Relaxed structures: VW

The outermost plane of V on both faces of a (001) film of VW was replaced by Ti, Cr or Hf. The film has 8 atoms in its cell. They relaxed, at the in-plane lattice that an earlier step gave it.

A (001) film of VW, about 9 Å thick ({110} on the underlying cubic axes), relaxed in PBEsol (VASP):
8
Lattice="4.2973 0 0 0 3.0639 0 0 0 19.5153" pbc="T T F"
W 3.223 0 6.565
V 1.074 1.532 6.582
W 1.074 0 8.654
V 3.223 1.532 8.67
V 3.223 0 10.845
W 1.074 1.532 10.861
V 1.074 0 12.934
W 3.223 1.532 12.95

A (001) film of VW, about 9 Å thick ({110} on the underlying cubic axes), relaxed in r2SCAN (GPAW):
8
Lattice="4.2973 0 0 0 3.0639 0 0 0 19.5153" pbc="T T F"
W 3.223 0 6.504
V 1.074 1.532 6.527
W 1.074 0 8.643
V 3.223 1.532 8.653
V 3.223 0 10.862
W 1.074 1.532 10.872
V 1.074 0 12.989
W 3.223 1.532 13.011

A (001) film of VW, about 9 Å thick ({110} on the underlying cubic axes), with Ti for the outermost V, relaxed in PBEsol (VASP):
8
Lattice="4.2973 0 0 0 3.0639 0 0 0 19.404" pbc="T T F"
Ti 1.074 1.532 6.407
W 3.223 0 6.493
W 1.074 0 8.617
V 3.223 1.532 8.612
V 3.223 0 10.792
W 1.074 1.532 10.787
W 3.223 1.532 12.911
Ti 1.074 0 12.997

A (001) film of VW, about 9 Å thick ({110} on the underlying cubic axes), with Ti for the outermost V, relaxed in r2SCAN (GPAW):
8
Lattice="4.2973 0 0 0 3.0639 0 0 0 19.404" pbc="T T F"
W 3.223 0 6.409
Ti 1.074 1.532 6.353
W 1.074 0 8.61
V 3.223 1.532 8.595
V 3.223 0 10.809
W 1.074 1.532 10.794
W 3.223 1.532 12.995
Ti 1.074 0 13.051

A (001) film of VW, about 9 Å thick ({110} on the underlying cubic axes), with Cr for the outermost V, relaxed in PBEsol (VASP):
8
Lattice="4.2973 0 0 0 3.0639 0 0 0 19.404" pbc="T T F"
W 3.223 0 6.539
Cr 1.074 1.532 6.603
W 1.074 0 8.587
V 3.223 1.532 8.631
V 3.223 0 10.773
W 1.074 1.532 10.817
Cr 1.074 0 12.801
W 3.223 1.532 12.865

A (001) film of VW, about 9 Å thick ({110} on the underlying cubic axes), with Cr for the outermost V, relaxed in r2SCAN (GPAW):
8
Lattice="4.2973 0 0 0 3.0639 0 0 0 19.404" pbc="T T F"
W 3.223 0 6.486
Cr 1.074 1.532 6.554
W 1.074 0 8.567
V 3.223 1.532 8.615
V 3.223 0 10.789
W 1.074 1.532 10.837
Cr 1.074 0 12.85
W 3.223 1.532 12.918

A (001) film of VW, about 9 Å thick ({110} on the underlying cubic axes), with Hf for the outermost V, relaxed in PBEsol (VASP):
8
Lattice="4.2973 0 0 0 3.0639 0 0 0 19.404" pbc="T T F"
Hf 1.074 1.532 6.22
W 3.223 0 6.474
W 1.074 0 8.618
V 3.223 1.532 8.627
V 3.223 0 10.777
W 1.074 1.532 10.786
W 3.223 1.532 12.93
Hf 1.074 0 13.184

A (001) film of VW, about 9 Å thick ({110} on the underlying cubic axes), with Hf for the outermost V, relaxed in r2SCAN (GPAW):
8
Lattice="4.2973 0 0 0 3.0639 0 0 0 19.404" pbc="T T F"
Hf 1.074 1.532 6.17
W 3.223 0 6.387
W 1.074 0 8.612
V 3.223 1.532 8.606
V 3.223 0 10.798
W 1.074 1.532 10.792
W 3.223 1.532 13.017
Hf 1.074 0 13.234
